Relaxed structures: TaSe2

The amount of Pb in TaSe2 was varied, by putting it in place of one Ta atom in cells of 54, 24 and 12 atoms. In each cell the atoms and the lattice relaxed.

TaSe2 (P63/mmc), relaxed in vdW-DF3-opt2 (Quantum ESPRESSO):
{"group": "P6_3/mmc", "cell": {"a": 3.442, "c": 12.949}, "sites": [["Se", "4f", "1/3", "2/3", 0.6203], ["Ta", "2c", "1/3", "2/3", 0.25]]}

TaSe2 (P63/mmc), relaxed in r2SCAN+rVV10 (our DFT code):
{"group": "P6_3/mmc", "cell": {"a": 3.45, "c": 13.032}, "sites": [["Se", "4f", "1/3", "2/3", 0.6225], ["Ta", "2c", "1/3", "2/3", 0.25]]}

Pb substituting for Ta in TaSe2 (P63/mmc), 5.56% Pb, relaxed in r2SCAN+D3(BJ) (our DFT code):
{"group": "P-6m2", "cell": {"a": 10.426, "c": 12.959}, "sites": [["Pb", "1a", 0, 0, 0], ["Se", "2g", 0, 0, 0.3717], ["Se", "2h", "1/3", "2/3", 0.3783], ["Se", "2i", "2/3", "1/3", 0.3671], ["Se", "6n", 0.1145, 0.5573, 0.1307], ["Se", "6n", 0.1234, 0.2467, 0.131], ["Se", "6n", 0.4418, 0.2209, 0.1264], ["Se", "12o", 0.332, 0.0014, 0.3727], ["Ta", "1c", "1/3", "2/3", 0], ["Ta", "1e", "2/3", "1/3", 0], ["Ta", "3k", 0.0991, 0.5496, 0.5], ["Ta", "3k", 0.1106, 0.2212, 0.5], ["Ta", "3k", 0.455, 0.2275, 0.5], ["Ta", "6l", 0.0033, 0.3456, 0]]}

Pb substituting for Ta in TaSe2 (P63/mmc), 5.56% Pb, relaxed in rVV10 (our DFT code):
{"group": "P-6m2", "cell": {"a": 10.578, "c": 13.053}, "sites": [["Pb", "1a", 0, 0, 0], ["Se", "2g", 0, 0, 0.3689], ["Se", "2h", "1/3", "2/3", 0.3764], ["Se", "2i", "2/3", "1/3", 0.3669], ["Se", "6n", 0.1144, 0.5572, 0.1322], ["Se", "6n", 0.1242, 0.2484, 0.1341], ["Se", "6n", 0.4414, 0.2207, 0.1274], ["Se", "12o", 0.332, 0.001, 0.3711], ["Ta", "1c", "1/3", "2/3", 0], ["Ta", "1e", "2/3", "1/3", 0], ["Ta", "3k", 0.1001, 0.5501, 0.5], ["Ta", "3k", 0.1097, 0.2193, 0.5], ["Ta", "3k", 0.4524, 0.2262, 0.5], ["Ta", "6l", 0.0052, 0.3455, 0]]}

Pb substituting for Ta in TaSe2 (P63/mmc), 5.56% Pb, relaxed in r2SCAN+rVV10 (our DFT code):
{"group": "P-6m2", "cell": {"a": 10.434, "c": 13.015}, "sites": [["Pb", "1a", 0, 0, 0], ["Se", "2g", 0, 0, 0.3723], ["Se", "2h", "1/3", "2/3", 0.3786], ["Se", "2i", "2/3", "1/3", 0.3675], ["Se", "6n", 0.1145, 0.5573, 0.1302], ["Se", "6n", 0.1234, 0.2467, 0.1307], ["Se", "6n", 0.4418, 0.2209, 0.126], ["Se", "12o", 0.3321, 0.0015, 0.3731], ["Ta", "1c", "1/3", "2/3", 0], ["Ta", "1e", "2/3", "1/3", 0], ["Ta", "3k", 0.0994, 0.5497, 0.5], ["Ta", "3k", 0.1108, 0.2216, 0.5], ["Ta", "3k", 0.455, 0.2275, 0.5], ["Ta", "6l", 0.0034, 0.3456, 0]]}

Pb substituting for Ta in TaSe2 (P63/mmc), 12.5% Pb, relaxed in r2SCAN+D3(BJ) (our DFT code):
{"group": "P-6m2", "cell": {"a": 7.026, "c": 13.007}, "sites": [["Pb", "1a", 0, 0, 0], ["Se", "2g", 0, 0, 0.3784], ["Se", "2i", "2/3", "1/3", 0.1211], ["Se", "6n", 0.181, 0.362, 0.1354], ["Se", "6n", 0.5018, 0.0037, 0.3725], ["Ta", "1f", "2/3", "1/3", 0.5], ["Ta", "3j", 0.0221, 0.511, 0], ["Ta", "3k", 0.1742, 0.3484, 0.5]]}

Pb substituting for Ta in TaSe2 (P63/mmc), 12.5% Pb, relaxed in rVV10 (our DFT code):
{"group": "P-6m2", "cell": {"a": 7.133, "c": 13.074}, "sites": [["Pb", "1a", 0, 0, 0], ["Se", "2g", 0, 0, 0.3728], ["Se", "2i", "2/3", "1/3", 0.1232], ["Se", "6n", 0.1828, 0.3656, 0.1375], ["Se", "6n", 0.5006, 0.0011, 0.372], ["Ta", "1f", "2/3", "1/3", 0.5], ["Ta", "3j", 0.0198, 0.5099, 0], ["Ta", "3k", 0.168, 0.3359, 0.5]]}

Pb substituting for Ta in TaSe2 (P63/mmc), 12.5% Pb, relaxed in r2SCAN+rVV10 (our DFT code):
{"group": "P-6m2", "cell": {"a": 7.029, "c": 13.059}, "sites": [["Pb", "1a", 0, 0, 0], ["Se", "2g", 0, 0, 0.3787], ["Se", "2i", "2/3", "1/3", 0.1209], ["Se", "6n", 0.1811, 0.3622, 0.135], ["Se", "6n", 0.5018, 0.0036, 0.3729], ["Ta", "1f", "2/3", "1/3", 0.5], ["Ta", "3j", 0.0218, 0.5109, 0], ["Ta", "3k", 0.1742, 0.3484, 0.5]]}

Pb substituting for Ta in TaSe2 (P63/mmc), 25% Pb, relaxed in r2SCAN+D3(BJ) (our DFT code):
12
Lattice="3.4824 0 0 -1.7412 3.0159 0 0 0 26.7019" pbc="T T T"
Se 1.741 1.005 1.252
Pb 0 2.011 3.338
Se 1.741 1.005 5.423
Se 0 2.011 8.572
Ta 1.741 1.005 10.22
Se 0 2.011 11.872
Se 1.741 1.005 15.039
Ta 0 2.011 16.689
Se 1.741 1.005 18.338
Se 0 2.011 21.505
Ta 1.741 1.005 23.158
Se 0 2.011 24.805

Pb substituting for Ta in TaSe2 (P63/mmc), 25% Pb, relaxed in rVV10 (our DFT code):
12
Lattice="3.516 0 0 -1.758 3.045 0 0 0 27.2208" pbc="T T T"
Se 1.758 1.015 1.148
Pb 0 2.03 3.403
Se 1.758 1.015 5.658
Se 0 2.03 8.812
Ta 1.758 1.015 10.499
Se 0 2.03 12.19
Se 1.758 1.015 15.325
Ta 0 2.03 17.013
Se 1.758 1.015 18.701
Se 0 2.03 21.836
Ta 1.758 1.015 23.527
Se 0 2.03 25.214

Pb substituting for Ta in TaSe2 (P63/mmc), 25% Pb, relaxed in LDA (GPAW):
12
Lattice="3.4047 0 0 -1.7024 2.9486 0 0 0 26.1558" pbc="T T T"
Se 1.702 0.983 1.114
Pb 0 1.966 3.269
Se 1.702 0.983 5.425
Se 0 1.966 8.381
Ta 1.702 0.983 10.037
Se 0 1.966 11.697
Se 1.702 0.983 14.69
Ta 0 1.966 16.347
Se 1.702 0.983 18.005
Se 0 1.966 20.997
Ta 1.702 0.983 22.658
Se 0 1.966 24.314

Pb substituting for Ta in TaSe2 (P63/mmc), 25% Pb, relaxed in vdW-DF3-opt2 (Quantum ESPRESSO):
12
Lattice="3.4585 0 0 -1.7292 2.9951 0 0 0 26.9424" pbc="T T T"
Se 1.729 0.998 1.15
Pb 0 1.997 3.368
Se 1.729 0.998 5.586
Se 0 1.997 8.7
Ta 1.729 0.998 10.374
Se 0 1.997 12.053
Se 1.729 0.998 15.164
Ta 0 1.997 16.839
Se 1.729 0.998 18.514
Se 0 1.997 21.625
Ta 1.729 0.998 23.304
Se 0 1.997 24.978

Pb substituting for Ta in TaSe2 (P63/mmc), 25% Pb, relaxed in r2SCAN+rVV10 (our DFT code):
12
Lattice="3.4821 0 0 -1.741 3.0156 0 0 0 26.8188" pbc="T T T"
Se 1.741 1.005 1.247
Pb 0 2.01 3.352
Se 1.741 1.005 5.457
Se 0 2.01 8.624
Ta 1.741 1.005 10.274
Se 0 2.01 11.929
Se 1.741 1.005 15.11
Ta 0 2.01 16.762
Se 1.741 1.005 18.414
Se 0 2.01 21.594
Ta 1.741 1.005 23.25
Se 0 2.01 24.9

Pb substituting for Ta in TaSe2 (P63/mmc), 25% Pb, relaxed in HSE06+D3(BJ) (our DFT code):
12
Lattice="3.4291 0 0 -1.7145 2.9697 0 0 0 25.4826" pbc="T T T"
Se 1.715 0.99 1.154
Pb 0 1.98 3.185
Se 1.715 0.99 5.217
Se 0 1.98 8.065
Ta 1.715 0.99 9.71
Se 0 1.98 11.369
Se 1.715 0.99 14.275
Ta 0 1.98 15.927
Se 1.715 0.99 17.578
Se 0 1.98 20.484
Ta 1.715 0.99 22.143
Se 0 1.98 23.789
